Relaxed structures: Gd3AlO6

One point defect at a time was put into Gd3AlO6: O vacancy (site 4 of 4); Gd vacancy (site 2 of 2). The perfect cell has 40 atoms. Its lattice was held, and the atoms relaxed.

Gd3AlO6 (Cmc21), spin-polarized, relaxed in PBEsol:
{"group": "Cmc2_1", "cell": {"a": 8.892, "b": 11.144, "c": 5.402}, "sites": [["Al", "4a", 0, 0.1935, 0.4193], ["Gd", "4a", 0, 0.3958, 0.9998], ["Gd", "8b", 0.1922, 0.106, 0.9557], ["O", "4a", 0, 0.0445, 0.2961], ["O", "4a", 0, 0.2142, 0.7446], ["O", "8b", 0.153, 0.2609, 0.2571], ["O", "8b", 0.1598, 0.4859, 0.7258]]}

Gd3AlO6 (Cmc21), spin-polarized, relaxed in r2SCAN:
{"group": "Cmc2_1", "cell": {"a": 8.952, "b": 11.218, "c": 5.43}, "sites": [["Al", "4a", 0, 0.3062, 0.9188], ["Gd", "4a", 0, 0.1042, 0.4988], ["Gd", "8b", 0.1923, 0.3938, 0.4556], ["O", "4a", 0, 0.2862, 0.2416], ["O", "4a", 0, 0.454, 0.7987], ["O", "8b", 0.1518, 0.2394, 0.7589], ["O", "8b", 0.16, 0.0143, 0.2251]]}

A neutral O vacancy (site 4 of 4) in Gd3AlO6 (Cmc21), 40-atom cell, spin-polarized, relaxed in PBEsol:
39
Lattice="-8.8919 0 0 4.4459 -5.5722 5.4018 4.4459 5.5722 5.4018" pbc="T T T"
O -4.452 -0.502 1.093
O -1.433 -0.151 1.474
O -7.485 -0.136 1.559
Gd -0.043 1.193 2.683
Gd -6.127 -1.208 2.935
Gd -2.728 -1.188 2.938
Al -4.453 2.145 3.145
O -4.447 0.484 3.807
O -1.37 -2.683 4.01
O 1.349 -2.622 4.012
O -3.082 2.901 4.004
O 3.091 2.913 4.028
O -4.435 -2.398 4.077
O -0.016 3.2 4.069
O -1.379 0.143 4.186
Gd -0.046 -1.205 5.432
Gd 4.448 4.412 5.413
Gd 1.701 -4.392 5.627
Gd -2.73 1.176 5.633
Gd -1.719 -4.394 5.659
Gd 2.753 1.188 5.656
Al 4.444 -2.143 5.831
Al 0.003 3.409 5.828
O 4.449 -0.488 6.512
O -3.087 -2.896 6.708
O 3.083 -2.902 6.707
O -1.357 2.658 6.711
O 1.365 2.666 6.712
O -0.005 -3.198 6.789
O 1.42 -0.151 6.821
O 4.457 2.387 6.774
O -1.425 -0.154 6.892
Gd 0.008 1.158 8.094
Gd 2.734 -1.177 8.328
Gd 6.155 -1.18 8.349
Al 4.45 2.164 8.534
O 4.471 0.507 9.208
O 1.426 0.144 9.589
O 7.484 0.161 9.584

A neutral O vacancy (site 4 of 4) in Gd3AlO6 (Cmc21), 40-atom cell, spin-polarized, relaxed in r2SCAN:
39
Lattice="-8.9524 0 0 4.4762 -5.6091 5.4299 4.4762 5.6091 5.4299" pbc="T T T"
O -4.481 -0.52 1.088
O -1.438 -0.154 1.488
O -7.527 -0.143 1.56
Gd -0.028 1.19 2.715
Gd -6.176 -1.202 2.966
Gd -2.748 -1.197 2.95
Al -4.478 2.166 3.163
O -4.472 0.508 3.811
O -1.365 -2.699 4.017
O 1.355 -2.66 4.02
O -3.112 2.92 4.018
O 3.126 2.931 4.037
O -4.467 -2.406 4.117
O -0.016 3.227 4.107
O -1.405 0.147 4.209
Gd -0.032 -1.199 5.449
Gd 4.48 4.44 5.447
Gd -1.727 -4.419 5.686
Gd 1.718 -4.416 5.661
Gd -2.753 1.185 5.666
Gd 2.753 1.191 5.674
Al 4.473 -2.165 5.868
Al -0.004 3.43 5.864
O 4.478 -0.511 6.531
O -3.121 -2.918 6.736
O 3.112 -2.917 6.735
O -1.36 2.675 6.733
O 1.361 2.687 6.734
O -0.001 -3.223 6.839
O 4.488 2.399 6.824
O -1.436 -0.159 6.929
O 1.43 -0.149 6.875
Gd 0.001 1.168 8.143
Gd 2.752 -1.187 8.374
Gd 6.199 -1.192 8.392
Al 4.481 2.178 8.579
O 4.494 0.524 9.24
O 1.437 0.15 9.644
O 7.531 0.162 9.639

A neutral Gd vacancy (site 2 of 2) in Gd3AlO6 (Cmc21), 40-atom cell, spin-polarized, relaxed in PBEsol:
39
Lattice="-8.8919 0 0 4.4459 -5.5722 5.4018 4.4459 5.5722 5.4018" pbc="T T T"
O -4.6 -0.438 0.937
O -7.432 -0.163 1.502
O -1.315 -0.106 1.459
Gd 0.025 1.164 2.714
Gd -5.928 -1.13 2.948
Al -4.5 2.209 3.16
O -4.614 0.608 3.901
O 1.409 -2.663 4.029
O -3.108 2.919 4.029
O 3.058 2.995 4.045
O -0.015 3.209 4.037
O -4.603 -2.529 4.137
O -1.218 -2.743 4.167
O 1.463 0.115 4.164
O -1.303 0.226 4.203
Gd 0.006 -1.189 5.371
Gd 4.451 4.394 5.442
Gd -2.779 1.101 5.538
Gd -1.706 -4.369 5.624
Gd 2.727 1.191 5.635
Gd 1.694 -4.431 5.73
Al 4.434 -2.188 5.843
Al -0.037 3.439 5.812
O 4.455 -0.524 6.491
O 1.244 2.515 6.574
O -3.089 -2.916 6.739
O -1.396 2.667 6.703
O -0.008 -3.173 6.808
O 3.077 -2.912 6.782
O 4.457 2.368 6.755
O 1.426 -0.195 6.89
O -1.416 -0.143 6.868
Gd 0.012 1.242 8.101
Gd 2.746 -1.193 8.339
Gd 6.135 -1.141 8.329
Al 4.511 2.16 8.521
O 4.488 0.474 9.112
O 1.413 0.161 9.593
O 7.464 0.173 9.619

A neutral Gd vacancy (site 2 of 2) in Gd3AlO6 (Cmc21), 40-atom cell, spin-polarized, relaxed in r2SCAN:
39
Lattice="-8.9524 0 0 4.4762 -5.6091 5.4299 4.4762 5.6091 5.4299" pbc="T T T"
O -4.615 -0.456 0.934
O -7.465 -0.165 1.511
O -1.335 -0.144 1.56
Gd 0.075 1.183 2.739
Gd -5.92 -1.089 2.943
Al -4.54 2.255 3.181
O -4.632 0.645 3.879
O -3.154 2.959 4.046
O -1.103 -2.715 4.13
O 1.346 -2.747 4.079
O 3.074 3.017 4.058
O -0.008 3.223 4.079
O -4.698 -2.547 4.177
O 1.498 0.088 4.198
O -1.315 0.228 4.177
Gd 0.008 -1.151 5.433
Gd -2.808 1.093 5.525
Gd 4.496 4.422 5.489
Gd -1.702 -4.406 5.656
Gd 2.747 1.198 5.661
Gd 1.698 -4.493 5.842
Al -0.032 3.457 5.839
Al 4.443 -2.212 5.876
O 4.459 -0.542 6.479
O 1.247 2.553 6.622
O -3.109 -2.918 6.724
O -1.391 2.696 6.721
O 3.11 -2.946 6.825
O 4.509 2.365 6.775
O -0.018 -3.175 6.862
O 1.427 -0.171 6.938
O -1.442 -0.125 6.9
Gd -0.019 1.245 8.17
Gd 2.759 -1.206 8.382
Gd 6.175 -1.146 8.376
Al 4.556 2.102 8.505
O 4.479 0.449 9.11
O 1.421 0.189 9.647
O 7.488 0.176 9.726
